Relaxed structures: Ba6Mo3O14

In Ba6Mo3O14, every Mo atom was replaced by Cr or W. Each began in the structure of Ba6Mo3O14, and the atoms and the lattice relaxed within its symmetry.

Ba6Mo3O14 (P3), spin-polarized, relaxed in PBEsol (VASP):
{"group": "P3", "cell": {"a": 9.536, "c": 5.121}, "sites": [["Ba", "3d", 0.02, 0.4396, 0.0046], ["Ba", "3d", 0.3186, 0.2247, 0.5424], ["Mo", "1a", 0, 0, 0.0976], ["Mo", "1b", "1/3", "2/3", 0.5635], ["Mo", "1c", "2/3", "1/3", 0.2569], ["O", "1a", 0, 0, 0.7453], ["O", "1b", "1/3", "2/3", 0.2112], ["O", "3d", 0.0603, 0.199, 0.2206], ["O", "3d", 0.1924, 0.7231, 0.6952], ["O", "3d", 0.4696, 0.2745, 0.0464], ["O", "3d", 0.5305, 0.1357, 0.4686]]}

Ba6Cr3O14 (P3), spin-polarized, relaxed in PBEsol (VASP):
{"group": "P3", "cell": {"a": 9.356, "c": 5.035}, "sites": [["Ba", "3d", 0.0179, 0.4392, 0.0066], ["Ba", "3d", 0.3177, 0.2238, 0.5366], ["Cr", "1a", 0, 0, 0.0936], ["Cr", "1b", "1/3", "2/3", 0.5638], ["Cr", "1c", "2/3", "1/3", 0.2622], ["O", "1a", 0, 0, 0.7622], ["O", "1b", "1/3", "2/3", 0.2323], ["O", "3d", 0.0575, 0.1886, 0.2113], ["O", "3d", 0.2007, 0.7214, 0.6855], ["O", "3d", 0.475, 0.2768, 0.0558], ["O", "3d", 0.534, 0.141, 0.4687]]}

Ba6W3O14 (P3), relaxed in PBEsol (VASP) (doubtful: it relaxed to a cell whose proportions differ from the given one's by over 8%):
{"group": "P3", "cell": {"a": 9.435, "c": 5.404}, "sites": [["Ba", "3d", 0.0334, 0.4456, 0.0193], ["Ba", "3d", 0.3268, 0.2233, 0.5577], ["O", "1a", 0, 0, 0.7835], ["O", "1b", "1/3", "2/3", 0.2346], ["O", "3d", 0.0669, 0.2019, 0.244], ["O", "3d", 0.188, 0.7204, 0.7084], ["O", "3d", 0.4694, 0.2708, 0.0119], ["O", "3d", 0.5345, 0.1366, 0.4204], ["W", "1a", 0, 0, 0.1195], ["W", "1b", "1/3", "2/3", 0.5732], ["W", "1c", "2/3", "1/3", 0.2121]]}

Ba6Cr3O14 (P3), held on the lattice of Ba6Mo3O14, spin-polarized, relaxed in r2SCAN (VASP):
{"group": "P3", "cell": {"a": 9.614, "c": 5.193}, "sites": [["Ba", "3d", 0.0171, 0.4362, 0.0135], ["Ba", "3d", 0.3313, 0.2316, 0.5349], ["Cr", "1a", 0, 0, 0.1058], ["Cr", "1b", "1/3", "2/3", 0.5777], ["Cr", "1c", "2/3", "1/3", 0.2322], ["O", "1a", 0, 0, 0.7851], ["O", "1b", "1/3", "2/3", 0.2543], ["O", "3d", 0.0551, 0.1836, 0.2192], ["O", "3d", 0.1998, 0.7151, 0.6965], ["O", "3d", 0.4768, 0.2783, 0.0399], ["O", "3d", 0.5322, 0.1404, 0.4468]]}

Ba6Cr3O14 (P3), held on the lattice of Ba6Mo3O14, spin-polarized, relaxed in PBEsol (VASP):
{"group": "P3", "cell": {"a": 9.523, "c": 5.141}, "sites": [["Ba", "3d", 0.016, 0.4347, 0.0101], ["Ba", "3d", 0.3268, 0.231, 0.5297], ["Cr", "1a", 0, 0, 0.1041], ["Cr", "1b", "1/3", "2/3", 0.5781], ["Cr", "1c", "2/3", "1/3", 0.2413], ["O", "1a", 0, 0, 0.7809], ["O", "1b", "1/3", "2/3", 0.2534], ["O", "3d", 0.0522, 0.1842, 0.2199], ["O", "3d", 0.1977, 0.7135, 0.6977], ["O", "3d", 0.4778, 0.2796, 0.0434], ["O", "3d", 0.5334, 0.1426, 0.4492]]}
